Relaxed structures: CaPd2P2

Biaxial strain was applied to CaPd2P2 in the (001) plane. Positive strain is tensile. Indices refer to the conventional cell of the ordered crystal (I4/mmm). The atoms and the rest of the lattice relaxed, so that the only stress is the imposed one.

CaPd2P2 (I4/mmm), relaxed in r2SCAN (GPAW):
{"group": "I4/mmm", "cell": {"a": 4.155, "c": 9.724}, "sites": [["Ca", "2a", 0, 0, 0], ["P", "4e", 0, 0, 0.3884], ["Pd", "4d", 0, 0.5, 0.25]]}

CaPd2P2 (I4/mmm), +1% biaxial strain in the (001) plane, relaxed in PBEsol (VASP):
{"group": "I4/mmm", "cell": {"a": 4.157, "c": 9.53}, "sites": [["Ca", "2a", 0, 0, 0], ["P", "4e", 0, 0, 0.3857], ["Pd", "4d", 0, 0.5, 0.25]]}

CaPd2P2 (I4/mmm), +2% biaxial strain in the (001) plane, relaxed in PBEsol (VASP):
{"group": "I4/mmm", "cell": {"a": 4.198, "c": 9.442}, "sites": [["Ca", "2a", 0, 0, 0], ["P", "4e", 0, 0, 0.3844], ["Pd", "4d", 0, 0.5, 0.25]]}

CaPd2P2 (I4/mmm), +3% biaxial strain in the (001) plane, relaxed in PBEsol (VASP):
{"group": "I4/mmm", "cell": {"a": 4.239, "c": 9.354}, "sites": [["Ca", "2a", 0, 0, 0], ["P", "4e", 0, 0, 0.3831], ["Pd", "4d", 0, 0.5, 0.25]]}

CaPd2P2 (I4/mmm), +3% biaxial strain in the (001) plane, relaxed in r2SCAN (GPAW):
{"group": "I4/mmm", "cell": {"a": 4.279, "c": 9.461}, "sites": [["Ca", "2a", 0, 0, 0], ["P", "4e", 0, 0, 0.3848], ["Pd", "4d", 0, 0.5, 0.25]]}

CaPd2P2 (I4/mmm), +3% biaxial strain in the (001) plane, other dimensions held, relaxed in PBEsol (VASP):
{"group": "I4/mmm", "cell": {"a": 4.239, "c": 9.619}, "sites": [["Ca", "2a", 0, 0, 0], ["P", "4e", 0, 0, 0.3843], ["Pd", "4d", 0, 0.5, 0.25]]}
